Relaxed structures: HfZrP2Cl2

Sheets with different numbers of (100) layers were taken from layered HfZrP2Cl2, stacked as in the bulk. Indices refer to the conventional cell of the ordered crystal (Pm). On the hexagonal axes of the simpler crystal in which Zr and Hf aren't told apart, (100) is of the type {0001}. Each sheet stands free in vacuum, and its atoms and in-plane lattice relaxed.

A sheet of HfZrP2Cl2 (Pm), 1 layer, relaxed in PBE+D3(BJ) (VASP):
6
Lattice="6.3358 0 0 0 3.6567 0 0 0 16.0412" pbc="T T F"
Cl 4.255 0 6.482
Cl 1.027 1.828 6.487
Hf 6.327 0 8.213
Zr 3.176 1.828 8.232
P 2.094 0 9.544
P 5.296 1.828 9.545

A sheet of HfZrP2Cl2 (Pm), 2 layers, relaxed in PBE+D3(BJ) (VASP):
12
Lattice="6.3235 0 0 0 3.6499 0 0 0 21.9675" pbc="T T F"
Cl 4.246 0 6.452
Cl 1.026 1.825 6.458
Hf 6.315 0 8.182
Zr 3.169 1.825 8.201
P 2.091 0 9.519
P 5.286 1.825 9.518
Cl 4.246 0 12.442
Cl 1.025 1.825 12.447
Hf 6.315 0 14.165
Zr 3.169 1.825 14.182
P 2.091 0 15.498
P 5.285 1.825 15.5
